Relaxed structures: CaZn2P2

In CaZn2P2, every P atom was replaced by N or As. Each began in the structure of CaZn2P2, and the atoms and the lattice relaxed within its symmetry.

CaZn2P2 (P-3m1), relaxed in PBEsol (Quantum ESPRESSO):
{"group": "P-3m1", "cell": {"a": 3.98, "c": 6.716}, "sites": [["Ca", "1a", 0, 0, 0], ["P", "2d", "1/3", "2/3", 0.2611], ["Zn", "2d", "1/3", "2/3", 0.6335]]}

CaZn2P2 (P-3m1), relaxed in PBE (VASP):
{"group": "P-3m1", "cell": {"a": 4.044, "c": 6.835}, "sites": [["Ca", "1a", 0, 0, 0], ["P", "2d", "1/3", "2/3", 0.2616], ["Zn", "2d", "1/3", "2/3", 0.6339]]}

CaZn2P2 (P-3m1), relaxed in revTPSS (VASP):
{"group": "P-3m1", "cell": {"a": 3.999, "c": 6.762}, "sites": [["Ca", "1a", 0, 0, 0], ["P", "2d", "1/3", "2/3", 0.2611], ["Zn", "2d", "1/3", "2/3", 0.629]]}

CaZn2P2 (P-3m1), relaxed in LDA (SIESTA):
{"group": "P-3m1", "cell": {"a": 3.956, "c": 6.631}, "sites": [["Ca", "1a", 0, 0, 0], ["P", "2d", "1/3", "2/3", 0.2582], ["Zn", "2d", "1/3", "2/3", 0.6311]]}

CaZn2N2 (P-3m1), relaxed in PBEsol (Quantum ESPRESSO):
{"group": "P-3m1", "cell": {"a": 3.423, "c": 5.94}, "sites": [["Ca", "1a", 0, 0, 0], ["N", "2d", "1/3", "2/3", 0.2594], ["Zn", "2d", "1/3", "2/3", 0.6392]]}

CaZn2N2 (P-3m1), relaxed in revTPSS (VASP):
{"group": "P-3m1", "cell": {"a": 3.448, "c": 5.954}, "sites": [["Ca", "1a", 0, 0, 0], ["N", "2d", "1/3", "2/3", 0.2588], ["Zn", "2d", "1/3", "2/3", 0.6355]]}

CaZn2N2 (P-3m1), relaxed in LDA (SIESTA):
{"group": "P-3m1", "cell": {"a": 3.392, "c": 5.875}, "sites": [["Ca", "1a", 0, 0, 0], ["N", "2d", "1/3", "2/3", 0.2595], ["Zn", "2d", "1/3", "2/3", 0.638]]}

CaZn2As2 (P-3m1), relaxed in revTPSS (VASP):
{"group": "P-3m1", "cell": {"a": 4.129, "c": 6.938}, "sites": [["As", "2d", "1/3", "2/3", 0.2575], ["Ca", "1a", 0, 0, 0], ["Zn", "2d", "1/3", "2/3", 0.6274]]}

CaZn2As2 (P-3m1), relaxed in LDA (SIESTA):
{"group": "P-3m1", "cell": {"a": 4.095, "c": 6.794}, "sites": [["As", "2d", "1/3", "2/3", 0.2532], ["Ca", "1a", 0, 0, 0], ["Zn", "2d", "1/3", "2/3", 0.6284]]}

CaZn2As2 (P-3m1), held on the lattice of CaZn2P2, relaxed in PBEsol (Quantum ESPRESSO):
{"group": "P-3m1", "cell": {"a": 3.98, "c": 6.716}, "sites": [["As", "2d", "1/3", "2/3", 0.2517], ["Ca", "1a", 0, 0, 0], ["Zn", "2d", "1/3", "2/3", 0.6285]]}

CaZn2As2 (P-3m1), held on the lattice of CaZn2P2, relaxed in PBE (VASP):
{"group": "P-3m1", "cell": {"a": 4.044, "c": 6.834}, "sites": [["As", "2d", "1/3", "2/3", 0.2527], ["Ca", "1a", 0, 0, 0], ["Zn", "2d", "1/3", "2/3", 0.6291]]}

CaZn2As2 (P-3m1), held on the lattice of CaZn2P2, relaxed in revTPSS (VASP):
{"group": "P-3m1", "cell": {"a": 3.998, "c": 6.764}, "sites": [["As", "2d", "1/3", "2/3", 0.2534], ["Ca", "1a", 0, 0, 0], ["Zn", "2d", "1/3", "2/3", 0.6259]]}

CaZn2As2 (P-3m1), held on the lattice of CaZn2P2, relaxed in LDA (SIESTA):
{"group": "P-3m1", "cell": {"a": 3.956, "c": 6.631}, "sites": [["As", "2d", "1/3", "2/3", 0.2489], ["Ca", "1a", 0, 0, 0], ["Zn", "2d", "1/3", "2/3", 0.627]]}
